Relaxed structures: HfS3

A uniaxial stress strained HfS3 along [010]. Positive strain is tensile. The atoms and the rest of the lattice relaxed, so that the only stress is the imposed one.

HfS3 (P21/m), relaxed in optB88-vdW (SIESTA):
{"group": "P2_1/m", "cell": {"a": 5.146, "b": 3.608, "c": 8.989, "beta": 97.27}, "sites": [["Hf", "2e", 0.2159, 0.75, 0.3442], ["S", "2e", 0.0327, 0.75, 0.8282], ["S", "2e", 0.2622, 0.25, 0.5539], ["S", "2e", 0.3813, 0.25, 0.1675]]}

HfS3 (P21/m), -1.5% uniaxial strain along [010], relaxed in r2SCAN+D3(BJ) (VASP):
{"group": "P2_1/m", "cell": {"a": 5.101, "b": 3.53, "c": 8.99, "beta": 97.31}, "sites": [["Hf", "2e", 0.2156, 0.75, 0.3458], ["S", "2e", 0.0284, 0.75, 0.828], ["S", "2e", 0.2624, 0.25, 0.5544], ["S", "2e", 0.3767, 0.25, 0.1693]]}

HfS3 (P21/m), -1.5% uniaxial strain along [010], relaxed in rev-vdW-DF2 (Quantum ESPRESSO):
{"group": "P2_1/m", "cell": {"a": 5.108, "b": 3.542, "c": 9.023, "beta": 97.19}, "sites": [["Hf", "2e", 0.216, 0.75, 0.3453], ["S", "2e", 0.0313, 0.75, 0.8285], ["S", "2e", 0.2624, 0.25, 0.5551], ["S", "2e", 0.381, 0.25, 0.1686]]}

HfS3 (P21/m), -1.5% uniaxial strain along [010], relaxed in optB88-vdW (SIESTA):
{"group": "P2_1/m", "cell": {"a": 5.159, "b": 3.554, "c": 9.03, "beta": 97.26}, "sites": [["Hf", "2e", 0.216, 0.75, 0.3447], ["S", "2e", 0.0323, 0.75, 0.8287], ["S", "2e", 0.2624, 0.25, 0.5549], ["S", "2e", 0.3811, 0.25, 0.1675]]}

HfS3 (P21/m), -3% uniaxial strain along [010], relaxed in r2SCAN+D3(BJ) (VASP):
{"group": "P2_1/m", "cell": {"a": 5.113, "b": 3.477, "c": 9.029, "beta": 97.28}, "sites": [["Hf", "2e", 0.2158, 0.75, 0.3463], ["S", "2e", 0.0278, 0.75, 0.8285], ["S", "2e", 0.2626, 0.25, 0.5554], ["S", "2e", 0.3765, 0.25, 0.1691]]}

HfS3 (P21/m), -3% uniaxial strain along [010], relaxed in rev-vdW-DF2 (Quantum ESPRESSO):
{"group": "P2_1/m", "cell": {"a": 5.119, "b": 3.488, "c": 9.062, "beta": 97.15}, "sites": [["Hf", "2e", 0.2163, 0.75, 0.3458], ["S", "2e", 0.0306, 0.75, 0.8291], ["S", "2e", 0.2625, 0.25, 0.5562], ["S", "2e", 0.381, 0.25, 0.1683]]}

HfS3 (P21/m), -3% uniaxial strain along [010], relaxed in optB88-vdW (SIESTA):
{"group": "P2_1/m", "cell": {"a": 5.172, "b": 3.5, "c": 9.073, "beta": 97.27}, "sites": [["Hf", "2e", 0.216, 0.75, 0.3453], ["S", "2e", 0.0321, 0.75, 0.8291], ["S", "2e", 0.2626, 0.25, 0.5559], ["S", "2e", 0.3807, 0.25, 0.1675]]}

HfS3 (P21/m), -4.5% uniaxial strain along [010], relaxed in r2SCAN+D3(BJ) (VASP):
{"group": "P2_1/m", "cell": {"a": 5.124, "b": 3.423, "c": 9.067, "beta": 97.25}, "sites": [["Hf", "2e", 0.216, 0.75, 0.3468], ["S", "2e", 0.0274, 0.75, 0.8289], ["S", "2e", 0.2628, 0.25, 0.5564], ["S", "2e", 0.3763, 0.25, 0.1687]]}

HfS3 (P21/m), -4.5% uniaxial strain along [010], relaxed in rev-vdW-DF2 (Quantum ESPRESSO):
{"group": "P2_1/m", "cell": {"a": 5.13, "b": 3.434, "c": 9.099, "beta": 97.11}, "sites": [["Hf", "2e", 0.2165, 0.75, 0.3463], ["S", "2e", 0.03, 0.75, 0.8296], ["S", "2e", 0.2627, 0.25, 0.5572], ["S", "2e", 0.3811, 0.25, 0.168]]}

HfS3 (P21/m), -4.5% uniaxial strain along [010], relaxed in r2SCAN+rVV10 (VASP):
{"group": "P2_1/m", "cell": {"a": 5.134, "b": 3.427, "c": 9.085, "beta": 97.32}, "sites": [["Hf", "2e", 0.2158, 0.75, 0.3469], ["S", "2e", 0.0278, 0.75, 0.8289], ["S", "2e", 0.2629, 0.25, 0.5564], ["S", "2e", 0.376, 0.25, 0.1691]]}

HfS3 (P21/m), -4.5% uniaxial strain along [010], relaxed in optB88-vdW (SIESTA):
{"group": "P2_1/m", "cell": {"a": 5.183, "b": 3.446, "c": 9.113, "beta": 97.25}, "sites": [["Hf", "2e", 0.2162, 0.75, 0.3459], ["S", "2e", 0.0316, 0.75, 0.8296], ["S", "2e", 0.2628, 0.25, 0.5569], ["S", "2e", 0.3806, 0.25, 0.1673]]}

HfS3 (P21/m), -4.5% uniaxial strain along [010], other dimensions held, relaxed in r2SCAN+D3(BJ) (VASP):
{"group": "P2_1/m", "cell": {"a": 5.087, "b": 3.423, "c": 8.951, "beta": 97.33}, "sites": [["Hf", "2e", 0.2157, 0.75, 0.3449], ["S", "2e", 0.0303, 0.75, 0.832], ["S", "2e", 0.2629, 0.25, 0.5571], ["S", "2e", 0.3759, 0.25, 0.1645]]}

HfS3 (P21/m), -4.5% uniaxial strain along [010], other dimensions held, relaxed in rev-vdW-DF2 (Quantum ESPRESSO):
{"group": "P2_1/m", "cell": {"a": 5.096, "b": 3.434, "c": 8.983, "beta": 97.2}, "sites": [["Hf", "2e", 0.2161, 0.75, 0.3444], ["S", "2e", 0.0333, 0.75, 0.8326], ["S", "2e", 0.2629, 0.25, 0.5579], ["S", "2e", 0.3802, 0.25, 0.1637]]}

HfS3 (P21/m), -4.5% uniaxial strain along [010], other dimensions held, relaxed in optB88-vdW (SIESTA):
{"group": "P2_1/m", "cell": {"a": 5.146, "b": 3.446, "c": 8.989, "beta": 97.26}, "sites": [["Hf", "2e", 0.2162, 0.75, 0.3439], ["S", "2e", 0.0341, 0.75, 0.8326], ["S", "2e", 0.2629, 0.25, 0.5576], ["S", "2e", 0.3807, 0.25, 0.1629]]}
